Relaxed structures: CuAl5

In CuAl5, one Cu atom in 6 was replaced by Li, Co or Au. All runs used one cell of 36 atoms, in which the atoms and the lattice relaxed.

CuAl5 (Cmmm), relaxed in PBEsol (VASP):
{"group": "Cmmm", "cell": {"a": 3.92, "b": 11.661, "c": 3.997}, "sites": [["Al", "2c", 0, 0.5, 0.5], ["Al", "4i", 0, 0.3391, 0], ["Al", "4j", 0, 0.1634, 0.5], ["Cu", "2a", 0, 0, 0]]}

Li substituting for Cu in CuAl5 (Cmmm), 1 in 6, relaxed in PBEsol (VASP):
{"group": "Cmmm", "cell": {"a": 11.71, "b": 11.791, "c": 8.009}, "sites": [["Al", "4g", 0.1623, 0.5, 0], ["Al", "4h", 0.1593, 0.5, 0.5], ["Al", "4l", 0, 0.5, 0.2477], ["Al", "8n", 0, 0.1677, 0.2509], ["Al", "8o", 0.165, 0, 0.252], ["Al", "8p", 0.1626, 0.1688, 0], ["Al", "8q", 0.1612, 0.1667, 0.5], ["Al", "16r", 0.1628, 0.3339, 0.2512], ["Cu", "2d", 0, 0, 0.5], ["Cu", "4i", 0, 0.3336, 0], ["Cu", "4j", 0, 0.3328, 0.5], ["Li", "2a", 0, 0, 0]]}

Co substituting for Cu in CuAl5 (Cmmm), 1 in 6, relaxed in PBEsol (VASP):
{"group": "Cmmm", "cell": {"a": 11.635, "b": 11.648, "c": 8.017}, "sites": [["Al", "4i", 0, 0.3424, 0], ["Al", "4j", 0, 0.3365, 0.5], ["Al", "4l", 0, 0.5, 0.2543], ["Al", "8n", 0, 0.1618, 0.2446], ["Al", "8o", 0.1635, 0, 0.2439], ["Al", "8p", 0.1631, 0.1592, 0], ["Al", "8q", 0.1664, 0.1588, 0.5], ["Al", "16r", 0.1674, 0.3363, 0.2477], ["Co", "2a", 0, 0, 0], ["Cu", "2d", 0, 0, 0.5], ["Cu", "4g", 0.1681, 0.5, 0], ["Cu", "4h", 0.1651, 0.5, 0.5]]}

Au substituting for Cu in CuAl5 (Cmmm), 1 in 6, relaxed in PBEsol (VASP):
{"group": "Cmmm", "cell": {"a": 11.707, "b": 11.789, "c": 8.023}, "sites": [["Al", "4g", 0.1619, 0.5, 0], ["Al", "4h", 0.1583, 0.5, 0.5], ["Al", "4l", 0, 0.5, 0.2476], ["Al", "8n", 0, 0.1694, 0.2546], ["Al", "8o", 0.1654, 0, 0.2557], ["Al", "8p", 0.1621, 0.1693, 0], ["Al", "8q", 0.1621, 0.1678, 0.5], ["Al", "16r", 0.1635, 0.3338, 0.2494], ["Au", "2a", 0, 0, 0], ["Cu", "2d", 0, 0, 0.5], ["Cu", "4i", 0, 0.3345, 0], ["Cu", "4j", 0, 0.3342, 0.5]]}
